Relaxed structures: CuBr2

Biaxial strain was applied to CuBr2 in the (001) plane. Positive strain is tensile. The atoms and the rest of the lattice relaxed, so that the only stress is the imposed one.

CuBr2 (C2/m), relaxed in r2SCAN+D3(BJ) (VASP):
{"group": "C2/m", "cell": {"a": 7.177, "b": 3.459, "c": 6.813, "beta": 119.26}, "sites": [["Br", "4i", 0.0019, 0.5, 0.2469], ["Cu", "2a", 0, 0, 0]]}

CuBr2 (C2/m), -1.6% biaxial strain in the (001) plane, relaxed in r2SCAN+D3(BJ) (VASP):
{"group": "C2/m", "cell": {"a": 7.063, "b": 3.404, "c": 6.865, "beta": 118.79}, "sites": [["Br", "4i", 0.0016, 0.5, 0.2475], ["Cu", "2a", 0, 0, 0]]}

CuBr2 (C2/m), -1.6% biaxial strain in the (001) plane, relaxed in PBE+D3(BJ) (VASP):
{"group": "C2/m", "cell": {"a": 7.047, "b": 3.424, "c": 6.788, "beta": 118.43}, "sites": [["Br", "4i", 0.0014, 0.5, 0.251], ["Cu", "2a", 0, 0, 0]]}

CuBr2 (C2/m), -0.8% biaxial strain in the (001) plane, relaxed in r2SCAN+D3(BJ) (VASP):
{"group": "C2/m", "cell": {"a": 7.12, "b": 3.432, "c": 6.838, "beta": 119.03}, "sites": [["Br", "4i", 0.0018, 0.5, 0.2472], ["Cu", "2a", 0, 0, 0]]}

CuBr2 (C2/m), -0.8% biaxial strain in the (001) plane, relaxed in PBE+D3(BJ) (VASP):
{"group": "C2/m", "cell": {"a": 7.104, "b": 3.452, "c": 6.758, "beta": 118.64}, "sites": [["Br", "4i", 0.0014, 0.5, 0.2507], ["Cu", "2a", 0, 0, 0]]}

CuBr2 (C2/m), +0.8% biaxial strain in the (001) plane, relaxed in r2SCAN+D3(BJ) (VASP):
{"group": "C2/m", "cell": {"a": 7.234, "b": 3.487, "c": 6.788, "beta": 119.47}, "sites": [["Br", "4i", 0.0018, 0.5, 0.2466], ["Cu", "2a", 0, 0, 0]]}

CuBr2 (C2/m), +0.8% biaxial strain in the (001) plane, relaxed in PBE+D3(BJ) (VASP):
{"group": "C2/m", "cell": {"a": 7.219, "b": 3.508, "c": 6.701, "beta": 119.13}, "sites": [["Br", "4i", 0.0015, 0.5, 0.2502], ["Cu", "2a", 0, 0, 0]]}

CuBr2 (C2/m), +1.6% biaxial strain in the (001) plane, relaxed in r2SCAN+D3(BJ) (VASP):
{"group": "C2/m", "cell": {"a": 7.292, "b": 3.515, "c": 6.76, "beta": 119.73}, "sites": [["Br", "4i", 0.0018, 0.5, 0.2464], ["Cu", "2a", 0, 0, 0]]}

CuBr2 (C2/m), +1.6% biaxial strain in the (001) plane, relaxed in PBE+D3(BJ) (VASP):
{"group": "C2/m", "cell": {"a": 7.276, "b": 3.536, "c": 6.672, "beta": 119.4}, "sites": [["Br", "4i", 0.0016, 0.5, 0.2501], ["Cu", "2a", 0, 0, 0]]}

CuBr2 (C2/m), +1.6% biaxial strain in the (001) plane, other dimensions held, relaxed in r2SCAN+D3(BJ) (VASP):
{"group": "C2/m", "cell": {"a": 7.292, "b": 3.515, "c": 6.838, "beta": 119.63}, "sites": [["Br", "4i", 0.0021, 0.5, 0.2443], ["Cu", "2a", 0, 0, 0]]}

CuBr2 (C2/m), +1.6% biaxial strain in the (001) plane, other dimensions held, relaxed in PBE+D3(BJ) (VASP):
{"group": "C2/m", "cell": {"a": 7.276, "b": 3.536, "c": 6.755, "beta": 119.28}, "sites": [["Br", "4i", 0.0018, 0.5, 0.2478], ["Cu", "2a", 0, 0, 0]]}
